Computed properties of Ir3SiGe (P2/c)

This crystal was modelled from Ir3Si2 (P-3m1) by making a 2 + 2 superlattice of Si and Ge (11-20) planes.

Method
r2SCAN: meta-GGA DFT (VASP), gave the structure
PET-OMat-S: machine-learned potential, relaxed for itself

Computing times, on virtual CPUs of a shared AMD EPYC server
Method | k-points | One run
r2SCAN (VASP) | 6×5×4 | not given
r2SCAN (GPAW) | 6×5×4 | 17 min on 8 CPUs
r2SCAN-L (VASP) | 6×5×4 | not given
PET-OMat-S | n/a | under 1 s on 1 CPU
One run is the wall time to compute the 20-atom cell from scratch, at fixed geometry with those k-points, plus any analysis of its bands, orbitals and charges, which differs between methods.

The density of states is a broadened average over interpolated bands, and can be 20% or more from the value at the Fermi level itself.

Structure
data_Ir3SiGe
_symmetry_space_group_name_H-M 'P2/c'
_symmetry_Int_Tables_number 13
_cell_length_a 5.235
_cell_length_b 8.086
_cell_length_c 6.985
_cell_angle_alpha 90
_cell_angle_beta 90.1
_cell_angle_gamma 90
loop_
_atom_site_label
_atom_site_fract_x
_atom_site_fract_y
_atom_site_fract_z
Ge1 0.2093 0.6255 0.4196
Si1 0.2067 0.1222 0.4139
Ir1 0 0.3658 0.25
Ir2 0 0.1165 0.75
Ir3 0.3197 0.6319 0.0825
Ir4 0.3315 0.1204 0.084

Properties
Property | Method and value
Formation energy (eV/atom) | r2SCAN gives −0.433, PET-OMat-S gives −0.379
Volume per atom (Å³) | r2SCAN gives 14.79, PET-OMat-S gives 15.10
Bulk modulus (GPa) | PET-OMat-S gives 218
Density of states within 0.4 eV of E_F (states/eV per atom) | r2SCAN gives 0.22

It has no band gap in r2SCAN, and the states at the Fermi level are mainly Ir d.

Stability
At 0 K, PET-OMat-S finds no imaginary vibration in a supercell of 40 atoms.